Relaxed structures: AgBiS

In AgBiS, one S atom in 8 was replaced by Cl, Se or Te. All runs used one cell of 24 atoms, in which the atoms and the lattice relaxed.

AgBiS (Pnma), relaxed in PBE (VASP):
{"group": "Pnma", "cell": {"a": 12.478, "b": 4.397, "c": 6.401}, "sites": [["Ag", "4c", 0.2004, 0.75, 0.9997], ["Bi", "4c", 0.0206, 0.75, 0.6635], ["S", "4c", 0.1731, 0.25, 0.1877]]}

Cl substituting for S in AgBiS (Pnma), 1 in 8, relaxed in PBE (VASP):
24
Lattice="-0.0035 4.4631 6.4877 -0.0035 -4.4631 6.4877 12.3343 0 -0.0066" pbc="T T T"
S 8.18 1.016 2.08
Bi 12.175 1.122 2.236
Ag 8.628 -1.116 3.323
Ag 3.712 1.089 3.256
Bi 0.543 -1.116 4.247
S 4.08 -1.116 4.413
S 10.389 -1.116 5.131
Cl 10.13 3.347 5.093
Bi 6.373 3.347 5.324
Bi 6.467 -1.116 5.509
Ag 2.599 -1.116 6.543
Ag 2.501 3.347 6.525
Ag 9.747 -2.666 6.881
Ag 9.747 0.434 6.881
Bi 5.783 -3.417 7.438
Bi 5.783 1.185 7.438
S 2.206 -3.343 7.636
S 2.206 1.112 7.636
S 8.177 1.216 8.568
Bi 12.171 1.109 8.724
Ag 8.335 -1.116 9.358
Ag 3.708 1.143 9.743
Bi 0.381 -1.116 10.787
S 3.905 -1.116 10.856

Se substituting for S in AgBiS (Pnma), 1 in 8, relaxed in PBE (VASP):
24
Lattice="-0.0005 4.4127 6.4201 -0.0005 -4.4127 6.4201 12.5313 0 -0.0009" pbc="T T T"
S 8.384 1.097 2.018
Bi 12.311 1.112 2.164
Ag 8.747 -1.103 3.211
Ag 3.759 1.103 3.198
Bi 0.263 -1.103 4.256
S 4.084 -1.103 4.405
S 10.363 -1.103 5.174
Se 10.368 3.31 5.26
Bi 6.497 -1.103 5.366
Bi 6.522 3.31 5.356
Ag 2.508 -1.103 6.414
Ag 2.549 3.31 6.414
Ag 10.016 -3.203 6.511
Ag 10.016 0.997 6.511
Bi 5.983 -3.317 7.447
Bi 5.983 1.111 7.447
S 2.186 -3.315 7.607
S 2.186 1.108 7.607
S 8.384 1.109 8.438
Bi 12.31 1.094 8.584
Ag 8.722 -1.103 9.599
Ag 3.758 1.104 9.618
Bi 0.358 -1.103 10.653
S 4.108 -1.103 10.813

Te substituting for S in AgBiS (Pnma), 1 in 8, relaxed in PBE (VASP):
24
Lattice="0 4.4308 6.4319 0 -4.4308 6.4319 12.6341 0 -0.0001" pbc="T T T"
S 8.383 1.102 2.042
Bi 12.454 1.134 2.176
Ag 8.775 -1.108 3.217
Ag 3.791 1.11 3.188
Bi 0.242 -1.108 4.268
S 4.094 -1.108 4.395
S 10.426 -1.108 5.152
Bi 6.571 3.323 5.34
Te 10.503 3.323 5.334
Bi 6.506 -1.108 5.36
Ag 2.514 -1.108 6.411
Ag 2.636 3.323 6.446
Ag 10.082 -3.109 6.627
Ag 10.082 0.893 6.627
Bi 6.002 -3.34 7.43
Bi 6.002 1.125 7.43
S 2.218 -3.332 7.598
S 2.218 1.117 7.598
S 8.383 1.113 8.474
Bi 12.454 1.081 8.608
Ag 8.775 -1.108 9.592
Ag 3.791 1.106 9.62
Bi 0.547 -1.108 10.621
S 4.157 -1.108 10.812
